Computed properties of W3TiS2Se6 (Pm)

This crystal was modelled from W3MoS2Se6 (Pm; itself made from WSe2 by substitution) by replacing Mo by Ti.

Structure relaxed by PBE+D3(BJ) in the program VASP.

Computing times, on virtual CPUs of a shared server
Method | k-points | One run
PBE+D3(BJ) (VASP) | 6×10×3 | 3.3 min on 6 CPUs
One run is the wall time to compute the 12-atom cell from scratch, at fixed geometry with those k-points, plus any analysis of its bands, orbitals and charges, which differs between methods.

The density of states is a broadened average over interpolated bands, and can be 20% or more from the value at the Fermi level itself. The formation energy's elemental references include the S8 molecule.

Property | PBE+D3(BJ)
Formation energy (eV/atom) | −0.726
Volume per atom (Å³) | 19.50
Density of states within 0.4 eV of E_F (states/eV per atom) | 0.30

It has no band gap in PBE+D3(BJ), and the states at the Fermi level are mainly W d and Ti d.

The crystal is monoclinic, Pm (No. 6), with a = 5.710 Å, b = 3.275 Å, c = 12.514 Å, β = 90.0°. Its sites are S 1b (0.168, 1/2, 0.8761), 1b (0.835, 1/2, 0.3725); Se 1a (0.335, 0, 0.1178), 1b (0.167, 1/2, 0.6149), 1a (0.336, 0, 0.3856), 1b (0.835, 1/2, 0.1151), 1a (0.665, 0, 0.6228), 1a (0.666, 0, 0.8840); Ti 1a (0.314, 0, 0.7545); W 1b (0.164, 1/2, 0.2517), 1a (0.671, 0, 0.2514), 1b (0.845, 1/2, 0.7534).